Relaxed structures: Zr5Ti3N8

One point defect at a time was put into Zr5Ti3N8: Ti vacancy (site 1 of 3); Ti-on-Zr antisite (site 3 of 3). The perfect cell has 32 atoms. Its lattice was held, and the atoms relaxed.

Zr5Ti3N8 (P2/m), relaxed in r2SCAN:
{"group": "P2/m", "cell": {"a": 5.473, "b": 3.159, "c": 10.454, "beta": 99.97}, "sites": [["N", "2m", 0.1315, 0, 0.3749], ["N", "2m", 0.3714, 0, 0.1146], ["N", "2n", 0.1282, 0.5, 0.8848], ["N", "2n", 0.3806, 0.5, 0.6218], ["Ti", "1a", 0, 0, 0], ["Ti", "1e", 0.5, 0.5, 0], ["Ti", "1g", 0.5, 0, 0.5], ["Zr", "1f", 0, 0.5, 0.5], ["Zr", "2m", 0.2541, 0, 0.7559], ["Zr", "2n", 0.2507, 0.5, 0.2457]]}

Zr5Ti3N8 (P2/m), relaxed in PBEsol:
{"group": "P2/m", "cell": {"a": 5.432, "b": 3.135, "c": 10.381, "beta": 99.97}, "sites": [["N", "2m", 0.1325, 0, 0.3751], ["N", "2m", 0.3716, 0, 0.1141], ["N", "2n", 0.1287, 0.5, 0.8854], ["N", "2n", 0.3813, 0.5, 0.6215], ["Ti", "1a", 0, 0, 0], ["Ti", "1e", 0.5, 0.5, 0], ["Ti", "1g", 0.5, 0, 0.5], ["Zr", "1f", 0, 0.5, 0.5], ["Zr", "2m", 0.2536, 0, 0.7554], ["Zr", "2n", 0.2502, 0.5, 0.2454]]}

A neutral Ti vacancy (site 1 of 3) in Zr5Ti3N8 (P2/m), 32-atom cell, relaxed in r2SCAN:
{"group": "C2/m", "cell": {"a": 10.946, "b": 6.318, "c": 10.928, "beta": 109.58}, "sites": [["N", "4i", 0.1218, 0.5, 0.3757], ["N", "4i", 0.1254, 0.5, 0.8844], ["N", "4i", 0.1282, 0, 0.8843], ["N", "4i", 0.129, 0, 0.3672], ["N", "8j", 0.1205, 0.2543, 0.116], ["N", "8j", 0.1281, 0.2637, 0.6296], ["Ti", "2a", 0, 0, 0], ["Ti", "2b", 0, 0.5, 0], ["Ti", "2d", 0, 0.5, 0.5], ["Ti", "4e", 0.25, 0.25, 0], ["Zr", "4f", 0.25, 0.25, 0.5], ["Zr", "4i", 0.2455, 0, 0.2348], ["Zr", "4i", 0.247, 0, 0.7506], ["Zr", "8j", 0.0019, 0.2472, 0.7488]]}

A neutral Ti vacancy (site 1 of 3) in Zr5Ti3N8 (P2/m), 32-atom cell, relaxed in PBEsol:
{"group": "C2/m", "cell": {"a": 10.863, "b": 6.271, "c": 10.851, "beta": 109.57}, "sites": [["N", "4i", 0.1215, 0.5, 0.3759], ["N", "4i", 0.126, 0.5, 0.8852], ["N", "4i", 0.1284, 0, 0.8849], ["N", "4i", 0.1286, 0, 0.3679], ["N", "8j", 0.1206, 0.2539, 0.1153], ["N", "8j", 0.127, 0.2631, 0.6285], ["Ti", "2a", 0, 0, 0], ["Ti", "2b", 0, 0.5, 0], ["Ti", "2d", 0, 0.5, 0.5], ["Ti", "4e", 0.25, 0.25, 0], ["Zr", "4f", 0.25, 0.25, 0.5], ["Zr", "4i", 0.2458, 0, 0.2357], ["Zr", "4i", 0.2472, 0, 0.7505], ["Zr", "8j", 0.0018, 0.2474, 0.7497]]}

A neutral Ti-on-Zr antisite (site 3 of 3) in Zr5Ti3N8 (P2/m), 32-atom cell, relaxed in r2SCAN:
32
Lattice="0 -6.3184 0 5.4732 -3.1592 0.0037 -1.8174 -3.1592 10.2943" pbc="T T T"
Ti 2.755 -7.864 0.033
Ti 5.431 -6.318 0.037
Ti 2.755 -4.773 0.033
N 4.54 -7.861 1.231
N 1.869 -6.318 1.221
N 4.54 -4.776 1.231
N 1.826 -3.159 1.187
Ti 3.633 -6.318 2.497
Zr 0.929 -4.741 2.529
Zr 3.64 -3.159 2.514
Zr 0.929 -1.577 2.529
N 0.005 -3.159 3.819
N 2.721 -7.867 3.854
N 0.038 -6.318 3.855
N 2.721 -4.77 3.854
Zr 4.555 -7.886 5.126
Ti 1.848 -6.318 5.114
Zr 4.555 -4.751 5.126
Ti 1.826 -9.478 5.183
N 3.622 -9.478 6.427
N 0.951 -7.895 6.39
N 3.617 -6.318 6.434
N 0.951 -4.742 6.39
Zr 2.73 -11.055 7.763
Zr 0.017 -9.478 7.779
Zr 2.73 -7.9 7.763
Zr 0.016 -6.318 7.789
N 1.831 -9.478 9.119
N -0.909 -7.901 9.122
N 1.836 -6.318 9.13
N -0.909 -4.735 9.122
Ti -1.814 -3.159 10.275

A neutral Ti-on-Zr antisite (site 3 of 3) in Zr5Ti3N8 (P2/m), 32-atom cell, relaxed in PBEsol:
32
Lattice="0 -6.271 0 5.4315 -3.1355 0.0034 -1.8041 -3.1355 10.2232" pbc="T T T"
Ti 2.732 -7.81 0.03
Ti 5.396 -6.271 0.033
Ti 2.732 -4.732 0.03
N 4.502 -7.799 1.219
N 1.86 -6.271 1.209
N 4.502 -4.742 1.219
N 1.813 -3.135 1.171
Ti 3.609 -6.271 2.488
Zr 0.919 -4.705 2.508
Zr 3.613 -3.135 2.503
Zr 0.919 -1.566 2.508
N 2.697 -7.804 3.829
N 0.043 -6.271 3.831
N 2.697 -4.738 3.829
N 0.006 -3.135 3.793
Ti 1.812 -9.406 5.136
Zr 4.522 -7.828 5.092
Ti 1.831 -6.271 5.082
Zr 4.522 -4.714 5.092
N 0.948 -7.838 6.343
N 0.948 -4.704 6.343
N 3.587 -9.406 6.38
N 3.584 -6.271 6.386
Zr 2.711 -10.973 7.715
Zr 0.014 -9.406 7.721
Zr 2.711 -7.84 7.715
Zr 0.014 -6.271 7.729
N 1.815 -9.406 9.061
N -0.901 -7.842 9.066
N 1.82 -6.271 9.073
N -0.901 -4.7 9.066
Ti -1.802 -3.135 10.212
